Relaxed structures: Sb4Se3Te3

Films of Sb4Se3Te3 with (010) faces were cut to different thicknesses. Each has the bulk's composition, and bare surfaces. Indices refer to the conventional cell of the ordered crystal (C2/m). On the hexagonal axes of the simpler crystal in which Se and Te aren't told apart, (010) is of the type {11-20}. The in-plane lattice was held at the bulk's, and all atoms relaxed.

Sb4Se3Te3 (C2/m), relaxed in PBEsol (Quantum ESPRESSO):
{"group": "C2/m", "cell": {"a": 19.495, "b": 4.147, "c": 7.186, "beta": 96.61}, "sites": [["Sb", "4i", 0.0957, 0.5, 0.183], ["Sb", "4i", 0.1008, 0, 0.7092], ["Se", "2a", 0, 0, 0], ["Se", "4i", 0.1795, 0.5, 0.893], ["Te", "2d", 0, 0.5, 0.5], ["Te", "4i", 0.1852, 0, 0.3856]]}
